Relaxed structures: Ba2MgBi2

In Ba2MgBi2, a fraction x of the Mg atoms was replaced by Zn. Every composition used one cell of 10 atoms with 2 of these sites, and the atoms and the lattice relaxed.

Ba2MgBi2 (Ibam), relaxed in HSE06 (VASP):
{"group": "Ibam", "cell": {"a": 7.558, "b": 14.596, "c": 7.187}, "sites": [["Ba", "8j", 0.1919, 0.3603, 0.5], ["Bi", "8j", 0.2155, 0.1144, 0.5], ["Mg", "4a", 0, 0, 0.25]]}

Ba2MgBi2 (Ibam), relaxed in PBEsol (VASP):
{"group": "Ibam", "cell": {"a": 7.464, "b": 14.436, "c": 7.112}, "sites": [["Ba", "8j", 0.1927, 0.3605, 0.5], ["Bi", "8j", 0.218, 0.1156, 0.5], ["Mg", "4a", 0, 0, 0.25]]}

Ba2MgBi2 (Ibam), relaxed in r2SCAN (VASP):
{"group": "Ibam", "cell": {"a": 7.563, "b": 14.611, "c": 7.195}, "sites": [["Ba", "8j", 0.1912, 0.3598, 0.5], ["Bi", "8j", 0.2154, 0.1141, 0.5], ["Mg", "4a", 0, 0, 0.25]]}

Ba4MgZnBi4 (I222), relaxed in PBEsol (VASP):
{"group": "I222", "cell": {"a": 7.091, "b": 7.328, "c": 14.357}, "sites": [["Ba", "8k", 0.2447, 0.2015, 0.363], ["Bi", "8k", 0.2431, 0.2866, 0.6149], ["Mg", "2a", 0, 0, 0], ["Zn", "2b", 0, 0.5, 0.5]]}

Ba4MgZnBi4 (I222), relaxed in r2SCAN (VASP):
{"group": "I222", "cell": {"a": 7.183, "b": 7.433, "c": 14.55}, "sites": [["Ba", "8k", 0.244, 0.2003, 0.3623], ["Bi", "8k", 0.2444, 0.2886, 0.6135], ["Mg", "2a", 0, 0, 0], ["Zn", "2b", 0, 0.5, 0.5]]}

Ba2ZnBi2 (Ibam), relaxed in HSE06 (VASP):
{"group": "Ibam", "cell": {"a": 7.355, "b": 14.454, "c": 7.14}, "sites": [["Ba", "8j", 0.2064, 0.3649, 0.5], ["Bi", "8j", 0.2084, 0.1129, 0.5], ["Zn", "4a", 0, 0, 0.25]]}
